Relaxed structures: CeNi2As2

One point defect at a time was put into CeNi2As2: Ni vacancy (5-fold site); Ce vacancy. The perfect cell has 30 atoms. Its lattice was held, and the atoms relaxed.

CeNi2As2 (P4/nmm), relaxed in PBEsol (VASP):
{"group": "P4/nmm", "origin": 2, "cell": {"a": 4.17, "c": 9.155}, "sites": [["As", "2b", 0.25, 0.75, 0.5], ["As", "2c", 0.25, 0.25, 0.1288], ["Ce", "2c", 0.25, 0.25, 0.7545], ["Ni", "2a", 0.25, 0.75, 0], ["Ni", "2c", 0.25, 0.25, 0.3825]]}

CeNi2As2 (P4/nmm), relaxed in rVV10 (our DFT code):
{"group": "P4/nmm", "origin": 2, "cell": {"a": 4.281, "c": 9.327}, "sites": [["As", "2b", 0.25, 0.75, 0.5], ["As", "2c", 0.25, 0.25, 0.1289], ["Ce", "2c", 0.25, 0.25, 0.7559], ["Ni", "2a", 0.25, 0.75, 0], ["Ni", "2c", 0.25, 0.25, 0.3828]]}

A neutral Ni vacancy (5-fold site) in CeNi2As2 (P4/nmm), 30-atom cell, spin-polarized, relaxed in PBEsol (VASP):
{"group": "Cmm2", "cell": {"a": 5.898, "b": 17.693, "c": 9.155}, "sites": [["As", "2a", 0, 0, 0.8706], ["As", "2b", 0, 0.5, 0.1364], ["As", "4c", 0.25, 0.25, 0.503], ["As", "4e", 0, 0.1678, 0.1302], ["As", "4e", 0, 0.3337, 0.8708], ["As", "8f", 0.2483, 0.4189, 0.4941], ["Ce", "2a", 0, 0, 0.2453], ["Ce", "2b", 0, 0.5, 0.7605], ["Ce", "4e", 0, 0.1663, 0.7519], ["Ce", "4e", 0, 0.335, 0.2472], ["Ni", "2a", 0, 0, 0.6153], ["Ni", "4c", 0.25, 0.25, 0.999], ["Ni", "4e", 0, 0.1684, 0.3848], ["Ni", "4e", 0, 0.3363, 0.6161], ["Ni", "8f", 0.2495, 0.0834, 0.0017]]}
